Relaxed structures: Co7Pd2Ni

The amount of Cu in Co7Pd2Ni was varied, by putting it in place of one Co atom (site 4 of 7) in cells of 40 and 10 atoms. In each cell the atoms and the lattice relaxed.

Co7Pd2Ni (P3m1), spin-polarized, relaxed in optPBE-vdW (VASP):
{"group": "P3m1", "cell": {"a": 2.593, "c": 20.644}, "sites": [["Co", "1a", 0, 0, 0.1578], ["Co", "1a", 0, 0, 0.3485], ["Co", "1a", 0, 0, 0.9423], ["Co", "1c", "2/3", "1/3", 0.2512], ["Co", "1c", "2/3", "1/3", 0.442], ["Co", "1c", "2/3", "1/3", 0.6569], ["Co", "1c", "2/3", "1/3", 0.8492], ["Ni", "1a", 0, 0, 0.7524], ["Pd", "1a", 0, 0, 0.5495], ["Pd", "1c", "2/3", "1/3", 0.0501]]}

Cu substituting for Co (site 4 of 7) in Co7Pd2Ni (P3m1), 3.57% Cu, spin-polarized, relaxed in PBEsol (our DFT code):
{"group": "P3m1", "cell": {"a": 5.099, "c": 20.318}, "sites": [["Co", "1a", 0, 0, 0.2505], ["Co", "1a", 0, 0, 0.6572], ["Co", "1a", 0, 0, 0.849], ["Co", "1c", "2/3", "1/3", 0.1569], ["Co", "1c", "2/3", "1/3", 0.3478], ["Co", "1c", "2/3", "1/3", 0.9425], ["Co", "3d", 0.0003, 0.5002, 0.8493], ["Co", "3d", 0.0011, 0.5006, 0.2514], ["Co", "3d", 0.0028, 0.5014, 0.4417], ["Co", "3d", 0.1666, 0.3332, 0.9426], ["Co", "3d", 0.1666, 0.3333, 0.3475], ["Co", "3d", 0.1668, 0.3335, 0.1573], ["Co", "3d", 0.5005, 0.001, 0.6572], ["Cu", "1a", 0, 0, 0.4441], ["Ni", "1c", "2/3", "1/3", 0.7525], ["Ni", "3d", 0.1667, 0.3333, 0.7525], ["Pd", "1a", 0, 0, 0.0499], ["Pd", "1c", "2/3", "1/3", 0.5486], ["Pd", "3d", 0.0001, 0.5, 0.05], ["Pd", "3d", 0.1669, 0.3339, 0.5508]]}

Cu substituting for Co (site 4 of 7) in Co7Pd2Ni (P3m1), 3.57% Cu, spin-polarized, relaxed in optPBE-vdW (VASP):
{"group": "P3m1", "cell": {"a": 5.192, "c": 20.651}, "sites": [["Co", "1a", 0, 0, 0.2504], ["Co", "1a", 0, 0, 0.6574], ["Co", "1a", 0, 0, 0.8492], ["Co", "1c", "2/3", "1/3", 0.1573], ["Co", "1c", "2/3", "1/3", 0.3476], ["Co", "1c", "2/3", "1/3", 0.9424], ["Co", "3d", 0.0004, 0.5002, 0.8495], ["Co", "3d", 0.0012, 0.5006, 0.2514], ["Co", "3d", 0.0034, 0.5017, 0.4411], ["Co", "3d", 0.1665, 0.3329, 0.3472], ["Co", "3d", 0.1666, 0.3331, 0.9424], ["Co", "3d", 0.1668, 0.3337, 0.1576], ["Co", "3d", 0.5007, 0.0013, 0.6573], ["Cu", "1a", 0, 0, 0.4441], ["Ni", "1c", "2/3", "1/3", 0.7527], ["Ni", "3d", 0.1667, 0.3334, 0.7527], ["Pd", "1a", 0, 0, 0.0501], ["Pd", "1c", "2/3", "1/3", 0.5482], ["Pd", "3d", 0.0001, 0.5, 0.0501], ["Pd", "3d", 0.167, 0.334, 0.5509]]}

Cu substituting for Co (site 4 of 7) in Co7Pd2Ni (P3m1), 14.3% Cu, spin-polarized, relaxed in PBEsol (our DFT code):
10
Lattice="2.5515 0 0 -1.2758 2.2097 0 0 0 20.3962" pbc="T T T"
Pd 1.276 0.737 1.011
Co 0 0 3.183
Co 1.276 0.737 5.108
Co 0 0 7.014
Cu 1.276 0.737 9.043
Pd 0 0 11.262
Co 1.276 0.737 13.436
Ni 0 0 15.365
Co 1.276 0.737 17.331
Co 0 0 19.227

Cu substituting for Co (site 4 of 7) in Co7Pd2Ni (P3m1), 14.3% Cu, spin-polarized, relaxed in optPBE-vdW (VASP):
10
Lattice="2.5995 0 0 -1.2998 2.2512 0 0 0 20.7435" pbc="T T T"
Pd 1.3 0.75 1.028
Co 0 0 3.241
Co 1.3 0.75 5.188
Co 0 0 7.114
Cu 1.3 0.75 9.19
Pd 0 0 11.462
Co 1.3 0.75 13.675
Ni 0 0 15.635
Co 1.3 0.75 17.634
Co 0 0 19.551
